Relaxed structures: WIr2Ga

The outermost plane of Ga on both faces of a (110) film of WIr2Ga was replaced by Al, In or Sn. The film has 20 atoms in its cell. They relaxed, at the in-plane lattice that an earlier step gave it.

A (110) film of WIr2Ga, about 10 Å thick, relaxed in PBEsol:
20
Lattice="7.1853 0 0 0 3.9822 0 0 0 20.9725" pbc="T T F"
Ga 3.593 0 6.094
Ir 1.938 1.991 6.599
Ir 5.247 1.991 6.599
W 0 0 6.659
W 0 1.991 8.428
Ir 1.826 0 8.513
Ir 5.359 0 8.513
Ga 3.593 1.991 8.459
W 0 0 10.486
Ga 3.593 0 10.486
Ir 1.848 1.991 10.486
Ir 5.337 1.991 10.486
Ir 1.826 0 12.459
Ir 5.359 0 12.459
W 0 1.991 12.545
Ga 3.593 1.991 12.513
W 0 0 14.314
Ir 1.938 1.991 14.373
Ir 5.247 1.991 14.373
Ga 3.593 0 14.878

A (110) film of WIr2Ga, about 10 Å thick, relaxed in r2SCAN:
20
Lattice="7.1853 0 0 0 3.9822 0 0 0 20.9725" pbc="T T F"
Ga 3.593 0 6.044
W 0 0 6.642
Ir 1.952 1.991 6.571
Ir 5.233 1.991 6.571
W 0 1.991 8.406
Ga 3.593 1.991 8.445
Ir 1.839 0 8.503
Ir 5.346 0 8.503
W 0 0 10.486
Ga 3.593 0 10.486
Ir 1.852 1.991 10.486
Ir 5.333 1.991 10.486
Ir 1.839 0 12.47
Ir 5.346 0 12.47
Ga 3.593 1.991 12.528
W 0 1.991 12.566
W 0 0 14.33
Ir 1.952 1.991 14.402
Ir 5.233 1.991 14.402
Ga 3.593 0 14.929

A (110) film of WIr2Ga, about 10 Å thick, with Al for the outermost Ga, relaxed in PBEsol:
20
Lattice="7.1853 0 0 0 3.9822 0 0 0 21.7836" pbc="T T F"
Al 3.593 0 6.624
Ir 1.915 1.991 6.997
Ir 5.27 1.991 6.997
W 0 0 7.059
Ga 3.593 1.991 8.847
Ir 1.836 0 8.916
Ir 5.349 0 8.916
W 0 1.991 8.853
W 0 0 10.892
Ga 3.593 0 10.892
Ir 1.854 1.991 10.892
Ir 5.331 1.991 10.892
Ir 1.836 0 12.867
Ir 5.349 0 12.867
W 0 1.991 12.931
Ga 3.593 1.991 12.937
W 0 0 14.724
Ir 1.915 1.991 14.786
Ir 5.27 1.991 14.786
Al 3.593 0 15.159

A (110) film of WIr2Ga, about 10 Å thick, with Al for the outermost Ga, relaxed in r2SCAN:
20
Lattice="7.1853 0 0 0 3.9822 0 0 0 21.7836" pbc="T T F"
Al 3.593 0 6.609
W 0 0 7.042
Ir 1.93 1.991 6.969
Ir 5.255 1.991 6.969
W 0 1.991 8.831
Ga 3.593 1.991 8.834
Ir 1.852 0 8.905
Ir 5.333 0 8.905
W 0 0 10.892
Ga 3.593 0 10.892
Ir 1.857 1.991 10.892
Ir 5.328 1.991 10.892
Ir 1.852 0 12.878
Ir 5.333 0 12.878
Ga 3.593 1.991 12.949
W 0 1.991 12.952
W 0 0 14.742
Ir 1.93 1.991 14.815
Ir 5.255 1.991 14.815
Al 3.593 0 15.175

A (110) film of WIr2Ga, about 10 Å thick, with In for the outermost Ga, relaxed in PBEsol:
20
Lattice="7.1853 0 0 0 3.9822 0 0 0 21.7836" pbc="T T F"
In 3.593 0 6.202
Ir 1.789 1.991 6.964
Ir 5.396 1.991 6.964
W 0 0 7.082
Ga 3.593 1.991 8.719
Ir 1.833 0 8.916
Ir 5.352 0 8.916
W 0 1.991 8.934
W 0 0 10.892
Ga 3.593 0 10.892
Ir 1.892 1.991 10.892
Ir 5.293 1.991 10.892
W 0 1.991 12.85
Ir 1.833 0 12.868
Ir 5.352 0 12.868
Ga 3.593 1.991 13.065
W 0 0 14.701
Ir 1.789 1.991 14.819
Ir 5.396 1.991 14.819
In 3.593 0 15.582

A (110) film of WIr2Ga, about 10 Å thick, with In for the outermost Ga, relaxed in r2SCAN:
20
Lattice="7.1853 0 0 0 3.9822 0 0 0 21.7836" pbc="T T F"
In 3.593 0 6.126
Ir 1.796 1.991 6.933
Ir 5.39 1.991 6.933
W 0 0 7.071
Ga 3.593 1.991 8.693
Ir 1.846 0 8.904
Ir 5.339 0 8.904
W 0 1.991 8.924
W 0 0 10.892
Ga 3.593 0 10.892
Ir 1.903 1.991 10.892
Ir 5.283 1.991 10.892
Ir 1.846 0 12.88
Ir 5.339 0 12.88
W 0 1.991 12.86
Ga 3.593 1.991 13.091
W 0 0 14.713
Ir 1.796 1.991 14.85
Ir 5.39 1.991 14.85
In 3.593 0 15.658

A (110) film of WIr2Ga, about 10 Å thick, with Sn for the outermost Ga, relaxed in PBEsol:
20
Lattice="7.1853 0 0 0 3.9822 0 0 0 21.7836" pbc="T T F"
Sn 3.593 0 6.24
Ir 1.889 1.991 6.992
Ir 5.296 1.991 6.992
W 0 0 7.082
Ga 3.593 1.991 8.83
Ir 1.833 0 8.916
Ir 5.352 0 8.916
W 0 1.991 8.859
W 0 0 10.892
Ga 3.593 0 10.892
Ir 1.865 1.991 10.892
Ir 5.32 1.991 10.892
Ir 1.833 0 12.867
Ir 5.352 0 12.867
W 0 1.991 12.925
Ga 3.593 1.991 12.954
W 0 0 14.702
Ir 1.889 1.991 14.792
Ir 5.296 1.991 14.792
Sn 3.593 0 15.544

A (110) film of WIr2Ga, about 10 Å thick, with Sn for the outermost Ga, relaxed in r2SCAN:
20
Lattice="7.1853 0 0 0 3.9822 0 0 0 21.7836" pbc="T T F"
Sn 3.593 0 6.179
Ir 1.907 1.991 6.964
Ir 5.279 1.991 6.964
W 0 0 7.067
W 0 1.991 8.837
Ga 3.593 1.991 8.817
Ir 1.845 0 8.904
Ir 5.34 0 8.904
W 0 0 10.892
Ga 3.593 0 10.892
Ir 1.871 1.991 10.892
Ir 5.315 1.991 10.892
Ir 1.845 0 12.879
Ir 5.34 0 12.879
W 0 1.991 12.947
Ga 3.593 1.991 12.966
W 0 0 14.717
Ir 1.907 1.991 14.82
Ir 5.279 1.991 14.82
Sn 3.593 0 15.605
